Computed properties of ZnCd5Be2S4Te4 (Cm)

This crystal was modelled from Cd3HgS2Te2 (Pm; itself made from CdS by substitution) by replacing Hg by Be, then replacing 16.7% of the Cd by Zn in an ordered pattern.

Structure relaxed by HSE06 in the program VASP. Relaxed separately: r2SCAN (VASP).

Computing times, on virtual CPUs of a shared Intel Xeon server
Method | k-points | One run
HSE06 (VASP) | 2×2×2 | 6 min on 8 CPUs
r2SCAN (VASP) | 4×4×4 | 3.5 min on 12 CPUs
PBE0 (VASP) | 2×2×2 | 3.5 min on 8 CPUs
One run is the wall time to compute the 16-atom cell from scratch, at fixed geometry with those k-points, plus any analysis of its bands, orbitals and charges, which differs between methods. Semilocal runs correct the energies, forces and stresses of HSE06 (VASP) for a coarse k-mesh, and a single run's time leaves them out.

Spin-orbit coupling is left out of the properties listed below, though the crystal holds Te. The formation energy's elemental references include the S8 molecule. The HSE06 k-mesh is coarse, which can put its gap about 0.05 eV off.

The crystal is monoclinic (Cm). Its primitive cell in extended XYZ format, in Å:
16
Lattice="4.7071 0 6.9081 -7.2328 4.2031 -0.0217 -7.2328 -4.2031 -0.0217" pbc="T T T"
S -6.338 -2.101 4.21
S -6.338 2.101 4.21
S -12.151 0 0.797
S -4.782 0 0.866
Zn -14.333 0 -0.016
Cd -7.122 0 -0.012
Cd 0.954 -2.116 6.827
Cd 0.954 2.116 6.827
Cd 2.212 0 3.409
Cd -5.034 0 3.396
Te -9.526 0 4.234
Te -2.285 0 4.152
Te -8.421 2.178 1.038
Te -8.421 -2.178 1.038
Be -8.305 -2.104 3.495
Be -8.305 2.104 3.495

Band gap (eV): HSE06 gives 1.52, r2SCAN gives 1.07
Formation energy (eV/atom): HSE06 gives −0.649, r2SCAN gives −0.663
Volume per atom (Å³): HSE06 gives 26.20, r2SCAN gives 26.19

In HSE06 the gap is direct in this ordered cell; the valence edge is mainly Te p; the conduction edge is mainly Cd s and S s. PBE0 typically makes a semiconductor's gap 0.5 eV too wide. The hybrid PBE0 in the program VASP disagrees on the band gap, giving 2.18 eV. PBEsol in the program VASP disagrees on the band gap, giving 0.60 eV.

At 0 K, the machine-learned potential PET-OMAD-S+D3(BJ) finds no imaginary vibration at the zone centre. Its HSE06 energy of mixing from Cd3BeS2Te2 and Zn3BeS2Te2 in the Pm structure is −9 meV/atom.